Relaxed structures: SnSSe

In SnSSe, one Se atom in 8 (site 1 of 2) was replaced by Cl, As or Bi. All runs used one cell of 24 atoms, in which the atoms and the lattice relaxed.

Cl substituting for Se (site 1 of 2) in SnSSe (P3m1), 1 in 8, relaxed in PBE+D3(BJ) (VASP):
{"group": "P3m1", "cell": {"a": 7.52, "c": 11.806}, "sites": [["Cl", "1a", 0, 0, 0.7427], ["S", "1b", "1/3", "2/3", 0.4946], ["S", "1c", "2/3", "1/3", 0.2481], ["S", "3d", 0.1658, 0.3316, 0.2496], ["S", "3d", 0.3339, 0.167, 0.4954], ["Se", "1b", "1/3", "2/3", 0.0232], ["Se", "3d", 0.0017, 0.5008, 0.7376], ["Se", "3d", 0.3296, 0.1648, 0.012], ["Sn", "1a", 0, 0, 0.3736], ["Sn", "1c", "2/3", "1/3", 0.8742], ["Sn", "3d", 0, 0.5, 0.3719], ["Sn", "3d", 0.173, 0.3461, 0.8812]]}

As substituting for Se (site 1 of 2) in SnSSe (P3m1), 1 in 8, relaxed in PBE+D3(BJ) (VASP):
{"group": "P3m1", "cell": {"a": 7.455, "c": 11.97}, "sites": [["As", "1a", 0, 0, 0.7326], ["S", "1b", "1/3", "2/3", 0.4969], ["S", "1c", "2/3", "1/3", 0.2531], ["S", "3d", 0.1668, 0.3336, 0.2523], ["S", "3d", 0.3322, 0.1661, 0.4971], ["Se", "1b", "1/3", "2/3", 0.0083], ["Se", "3d", 0.0004, 0.5002, 0.7375], ["Se", "3d", 0.3407, 0.1703, 0.0158], ["Sn", "1a", 0, 0, 0.3739], ["Sn", "1c", "2/3", "1/3", 0.8733], ["Sn", "3d", 0, 0.5, 0.3747], ["Sn", "3d", 0.1632, 0.3264, 0.8766]]}

Bi substituting for Se (site 1 of 2) in SnSSe (P3m1), 1 in 8, relaxed in PBE+D3(BJ) (VASP):
{"group": "P3m1", "cell": {"a": 7.481, "c": 12.068}, "sites": [["Bi", "1a", 0, 0, 0.7069], ["S", "1b", "1/3", "2/3", 0.4944], ["S", "1c", "2/3", "1/3", 0.2525], ["S", "3d", 0.1672, 0.3344, 0.2502], ["S", "3d", 0.3315, 0.1657, 0.4937], ["Se", "1b", "1/3", "2/3", 0.0153], ["Se", "3d", 0.0044, 0.5022, 0.742], ["Se", "3d", 0.3454, 0.1727, 0.0191], ["Sn", "1a", 0, 0, 0.3685], ["Sn", "1c", "2/3", "1/3", 0.8724], ["Sn", "3d", 0.0016, 0.5008, 0.3721], ["Sn", "3d", 0.1646, 0.3291, 0.8862]]}
